MgPtPdSn (Pmmm)

MgPtPdSn was derived from MgPtPdGe (Pmmm) by replacing Ge by Sn.

r2SCAN: meta-GGA DFT (our DFT code), gave the structure
PBEsol: plane-wave DFT (our DFT code), relaxed for itself

Computing times, on virtual CPUs of a shared AMD EPYC server
Method | k-points | One run
r2SCAN (our DFT code) | 12×10×9 | 63 s on 1 CPU
r2SCAN (VASP) | 12×10×9 | not given
PBEsol (our DFT code) | 12×10×9 | 44 s on 1 CPU
SCAN (VASP) | 12×10×9 | not given
mBEEF (VASP) | 12×10×9 | not given
HSE06 (our DFT code) | 10×8×7 | 44 s on 4 CPUs
HSE12s+SOC (our DFT code) | 10×8×7 | 2.8 min on 12 CPUs
One run is the wall time to compute the 4-atom cell from scratch, at fixed geometry with those k-points, plus any analysis of its bands, orbitals and charges, which differs between methods.

The plasma energy is the unscreened one, from the bands' slopes on the Fermi surface, which was sampled on a fine grid of its own, and not on the k-mesh. It is not the plasmon's energy, which is shifted by transitions between bands. Among metals that have been measured, Drude fits to optical data mostly come within 10% of such values for simple and noble metals. They are up to about 40% lower for transition metals and their compounds, and lower still for strongly correlated ones. The mean over directions is a root mean square. Spin-orbit coupling can matter with Pt: in tests on metals with 5d elements, it lowered the plasma energy by 5% typically and 17% at most. The product ρλ of resistivity and mean free path follows from the Fermi surface alone, which was sampled on a fine grid of its own, and not on the k-mesh. It assumes one mean free path λ for all electrons, and gives neither ρ nor λ by itself. The smaller it is, the less resistivity a thin film's or wire's surfaces add. As a guide to real films it is rough: among metals that have been measured, fits to resistivity against thickness match it for some, and are larger for most, at times tenfold. The mean over directions is a harmonic one. Spin-orbit coupling can matter with Pt: in tests on W and Pt, it raised ρλ by 10 to 25%.

Orthorhombic, Pmmm (No. 47), with a = 3.487 Å, b = 4.383 Å, c = 4.403 Å
Mg 1a (0, 0, 0)
Sn 1g (0, 1/2, 1/2)
Pd 1f (1/2, 1/2, 0)
Pt 1d (1/2, 0, 1/2)

At 0 K, the machine-learned potential MACE-MPA-0 finds no imaginary vibration in a supercell of 32 atoms.

Property | r2SCAN | PBEsol
Formation energy (eV/atom) | −0.649 | −0.652
Volume per atom (Å³) | 16.82 | 16.60
Drude plasma energy (mean over directions), in eV | 7.18 | 7.02
Resistivity times mean free path, ρλ (mean over directions), in 10⁻¹⁶ Ω m² | 9.97 | 9.74

It has no band gap in r2SCAN. It has none in HSE06 or HSE12s+SOC either.